Relaxed structures: Ti5Ge3

In Ti5Ge3, one Ti atom in 20 (8-fold site) was replaced by V, Nb or W. All runs used one cell of 32 atoms, in which the atoms and the lattice relaxed.

V substituting for Ti (8-fold site) in Ti5Ge3 (P63/mcm), 1 in 20, relaxed in r2SCAN:
{"group": "P312", "cell": {"a": 7.532, "c": 10.352}, "sites": [["Ge", "6l", 0.0006, 0.3898, 0.3742], ["Ge", "6l", 0.002, 0.3913, 0.8775], ["Ti", "1d", "1/3", "2/3", 0.5], ["Ti", "1e", "2/3", "1/3", 0], ["Ti", "1f", "2/3", "1/3", 0.5], ["Ti", "2h", "1/3", "2/3", 0.2461], ["Ti", "2i", "2/3", "1/3", 0.2491], ["Ti", "6l", 0.2512, 0.0002, 0.6253], ["Ti", "6l", 0.2513, 0.0005, 0.1244], ["V", "1c", "1/3", "2/3", 0]]}

V substituting for Ti (8-fold site) in Ti5Ge3 (P63/mcm), 1 in 20, relaxed in PBEsol:
{"group": "P312", "cell": {"a": 7.482, "c": 10.26}, "sites": [["Ge", "6l", 0.0005, 0.3904, 0.3743], ["Ge", "6l", 0.0022, 0.3922, 0.8776], ["Ti", "1d", "1/3", "2/3", 0.5], ["Ti", "1e", "2/3", "1/3", 0], ["Ti", "1f", "2/3", "1/3", 0.5], ["Ti", "2h", "1/3", "2/3", 0.2465], ["Ti", "2i", "2/3", "1/3", 0.249], ["Ti", "6l", 0.2502, 0.0006, 0.1245], ["Ti", "6l", 0.2503, 0.0001, 0.6254], ["V", "1c", "1/3", "2/3", 0]]}

V substituting for Ti (8-fold site) in Ti5Ge3 (P63/mcm), 1 in 20, relaxed in HSE06:
{"group": "P312", "cell": {"a": 7.503, "c": 10.305}, "sites": [["Ge", "6l", 0.001, 0.3909, 0.3741], ["Ge", "6l", 0.002, 0.3921, 0.8774], ["Ti", "1d", "1/3", "2/3", 0.5], ["Ti", "1e", "2/3", "1/3", 0], ["Ti", "1f", "2/3", "1/3", 0.5], ["Ti", "2h", "1/3", "2/3", 0.2457], ["Ti", "2i", "2/3", "1/3", 0.2493], ["Ti", "6l", 0.2503, 0.0005, 0.625], ["Ti", "6l", 0.2505, 0.0005, 0.1246], ["V", "1c", "1/3", "2/3", 0]]}

V substituting for Ti (8-fold site) in Ti5Ge3 (P63/mcm), 1 in 20, relaxed in HSEsol:
{"group": "P312", "cell": {"a": 7.445, "c": 10.214}, "sites": [["Ge", "6l", 0.0009, 0.391, 0.3742], ["Ge", "6l", 0.0021, 0.3923, 0.8774], ["Ti", "1d", "1/3", "2/3", 0.5], ["Ti", "1e", "2/3", "1/3", 0], ["Ti", "1f", "2/3", "1/3", 0.5], ["Ti", "2h", "1/3", "2/3", 0.2458], ["Ti", "2i", "2/3", "1/3", 0.2493], ["Ti", "6l", 0.2502, 0.0004, 0.6251], ["Ti", "6l", 0.2504, 0.0006, 0.1246], ["V", "1c", "1/3", "2/3", 0]]}

Nb substituting for Ti (8-fold site) in Ti5Ge3 (P63/mcm), 1 in 20, relaxed in r2SCAN:
{"group": "P312", "cell": {"a": 7.56, "c": 10.414}, "sites": [["Ge", "6l", 0.0001, 0.3891, 0.3748], ["Ge", "6l", 0.389, 0.003, 0.8731], ["Nb", "1c", "1/3", "2/3", 0], ["Ti", "1d", "1/3", "2/3", 0.5], ["Ti", "1e", "2/3", "1/3", 0], ["Ti", "1f", "2/3", "1/3", 0.5], ["Ti", "2h", "1/3", "2/3", 0.2502], ["Ti", "2i", "2/3", "1/3", 0.2506], ["Ti", "6l", 0.0011, 0.2536, 0.1239], ["Ti", "6l", 0.2513, 0.0001, 0.6241]]}

Nb substituting for Ti (8-fold site) in Ti5Ge3 (P63/mcm), 1 in 20, relaxed in PBEsol:
{"group": "P312", "cell": {"a": 7.509, "c": 10.322}, "sites": [["Ge", "6l", 0.0001, 0.3899, 0.3749], ["Ge", "6l", 0.3899, 0.0031, 0.873], ["Nb", "1c", "1/3", "2/3", 0], ["Ti", "1d", "1/3", "2/3", 0.5], ["Ti", "1e", "2/3", "1/3", 0], ["Ti", "1f", "2/3", "1/3", 0.5], ["Ti", "2h", "1/3", "2/3", 0.2502], ["Ti", "2i", "2/3", "1/3", 0.2507], ["Ti", "6l", 0.0012, 0.2527, 0.1238], ["Ti", "6l", 0.2504, 0.0001, 0.6241]]}

Nb substituting for Ti (8-fold site) in Ti5Ge3 (P63/mcm), 1 in 20, relaxed in HSE06:
{"group": "P312", "cell": {"a": 7.532, "c": 10.365}, "sites": [["Ge", "6l", 0.0001, 0.3901, 0.3748], ["Ge", "6l", 0.3901, 0.0027, 0.8732], ["Nb", "1c", "1/3", "2/3", 0], ["Ti", "1d", "1/3", "2/3", 0.5], ["Ti", "1e", "2/3", "1/3", 0], ["Ti", "1f", "2/3", "1/3", 0.5], ["Ti", "2h", "1/3", "2/3", 0.2506], ["Ti", "2i", "2/3", "1/3", 0.2503], ["Ti", "6l", 0.0008, 0.252, 0.1243], ["Ti", "6l", 0.2502, 0.0002, 0.6241]]}

Nb substituting for Ti (8-fold site) in Ti5Ge3 (P63/mcm), 1 in 20, relaxed in HSEsol:
{"group": "P312", "cell": {"a": 7.474, "c": 10.275}, "sites": [["Ge", "6l", 0.0001, 0.3902, 0.3749], ["Ge", "6l", 0.3902, 0.0029, 0.873], ["Nb", "1c", "1/3", "2/3", 0], ["Ti", "1d", "1/3", "2/3", 0.5], ["Ti", "1e", "2/3", "1/3", 0], ["Ti", "1f", "2/3", "1/3", 0.5], ["Ti", "2h", "1/3", "2/3", 0.2507], ["Ti", "2i", "2/3", "1/3", 0.2504], ["Ti", "6l", 0.0009, 0.2521, 0.1243], ["Ti", "6l", 0.2501, 0.0002, 0.6241]]}

W substituting for Ti (8-fold site) in Ti5Ge3 (P63/mcm), 1 in 20, relaxed in r2SCAN:
{"group": "P312", "cell": {"a": 7.543, "c": 10.381}, "sites": [["Ge", "6l", 0.0001, 0.3891, 0.3745], ["Ge", "6l", 0.3891, 0.0011, 0.8752], ["Ti", "1d", "1/3", "2/3", 0.5], ["Ti", "1e", "2/3", "1/3", 0], ["Ti", "1f", "2/3", "1/3", 0.5], ["Ti", "2h", "1/3", "2/3", 0.2491], ["Ti", "2i", "2/3", "1/3", 0.2495], ["Ti", "6l", 0.0001, 0.2514, 0.6248], ["Ti", "6l", 0.0007, 0.2531, 0.1234], ["W", "1c", "1/3", "2/3", 0]]}

W substituting for Ti (8-fold site) in Ti5Ge3 (P63/mcm), 1 in 20, relaxed in PBEsol:
{"group": "P312", "cell": {"a": 7.494, "c": 10.293}, "sites": [["Ge", "6l", 0.0001, 0.3898, 0.3746], ["Ge", "6l", 0.3899, 0.0013, 0.8749], ["Ti", "1d", "1/3", "2/3", 0.5], ["Ti", "1e", "2/3", "1/3", 0], ["Ti", "1f", "2/3", "1/3", 0.5], ["Ti", "2h", "1/3", "2/3", 0.2494], ["Ti", "2i", "2/3", "1/3", 0.2497], ["Ti", "6l", 0.0002, 0.2505, 0.6248], ["Ti", "6l", 0.0008, 0.2524, 0.1233], ["W", "1c", "1/3", "2/3", 0]]}

W substituting for Ti (8-fold site) in Ti5Ge3 (P63/mcm), 1 in 20, relaxed in HSE06:
{"group": "P312", "cell": {"a": 7.516, "c": 10.332}, "sites": [["Ge", "6l", 0.0003, 0.3903, 0.3744], ["Ge", "6l", 0.3902, 0.0008, 0.8752], ["Ti", "1d", "1/3", "2/3", 0.5], ["Ti", "1e", "2/3", "1/3", 0], ["Ti", "1f", "2/3", "1/3", 0.5], ["Ti", "2h", "1/3", "2/3", 0.2493], ["Ti", "2i", "2/3", "1/3", 0.2494], ["Ti", "6l", 0.0001, 0.2511, 0.1236], ["Ti", "6l", 0.2503, 0.0002, 0.6245], ["W", "1c", "1/3", "2/3", 0]]}

W substituting for Ti (8-fold site) in Ti5Ge3 (P63/mcm), 1 in 20, relaxed in HSEsol:
{"group": "P312", "cell": {"a": 7.459, "c": 10.244}, "sites": [["Ge", "6l", 0.0003, 0.3903, 0.3745], ["Ge", "6l", 0.3904, 0.001, 0.875], ["Ti", "1d", "1/3", "2/3", 0.5], ["Ti", "1e", "2/3", "1/3", 0], ["Ti", "1f", "2/3", "1/3", 0.5], ["Ti", "2h", "1/3", "2/3", 0.2495], ["Ti", "2i", "2/3", "1/3", 0.2495], ["Ti", "6l", 0.0002, 0.2512, 0.1236], ["Ti", "6l", 0.2502, 0.0001, 0.6246], ["W", "1c", "1/3", "2/3", 0]]}
